Pt2Pd2Cd (Immm)

Pt2Pd2Cd was built from Pt2Pd2Zn (Immm) by replacing Zn by Cd.

How was it computed?
r2SCAN: meta-GGA DFT (our DFT code), gave the structure
HSE06: hybrid DFT (our DFT code), relaxed for itself
PBEsol: plane-wave DFT (our DFT code), relaxed for itself
PET-OMat-S: machine-learned potential, relaxed for itself

Computing times, on virtual CPUs of a shared Intel Xeon server
Method | k-points | One run
r2SCAN (our DFT code) | 13×13×13 | 4 min on 1 CPU
PBEsol (our DFT code) | 13×13×13 | 2.7 min on 1 CPU
r2SCAN-L (VASP) | 13×13×13 | not given
r2SCAN+D3(BJ) (our DFT code) | 13×13×13 | 2.7 min on 1 CPU
HSE06 (our DFT code) | 11×11×11 | 54 s on 16 CPUs
HSE12 (our DFT code) | 11×11×11 | 48 s on 16 CPUs
PET-OMat-S | n/a | under 1 s on 1 CPU
One run is the wall time to compute the 5-atom cell from scratch, at fixed geometry with those k-points, plus any analysis of its bands, orbitals and charges, which differs between methods.

HSE06 tends to make a metal's bands too wide and its moments too large, so a GGA is often nearer to measurement. The density of states is a broadened average over interpolated bands, and can be 20% or more from the value at the Fermi level itself.

Where are the atoms?
The crystal is orthorhombic (Immm). Its primitive cell in fractional coordinates:
a, b, c = 2.812, 4.041, 7.374 Å; α, β, γ = 105.9°, 100.99°, 90°
Cd 0 0 0
Pd 0.7974 0.7974 0.5948
Pd 0.2026 0.2026 0.4052
Pt 0.6018 0.6018 0.2036
Pt 0.3982 0.3982 0.7964

What does the calculation predict?
Property | r2SCAN | HSE06 | PBEsol | PET-OMat-S
Volume per atom (Å³) | 15.80 | 15.78 | 15.44 | 16.23
Bulk modulus (GPa) | n/a | n/a | 204 | 167
Density of states at E_F (states/eV per atom) | 0.99 | 0.55 | 1.12 | n/a
Shear modulus (GPa) | n/a | n/a | 62 | 48
Debye temperature from elasticity (K) | n/a | n/a | 270 | 239
Highest phonon at Γ (cm⁻¹) | 182 | n/a | 191 | 176

It has no band gap in r2SCAN, and the states at the Fermi level are mainly Pd d and Pt d. It has none in HSE06 or HSE12 either.

What is known of its stability?
At 0 K, r2SCAN finds no imaginary vibration at the zone centre.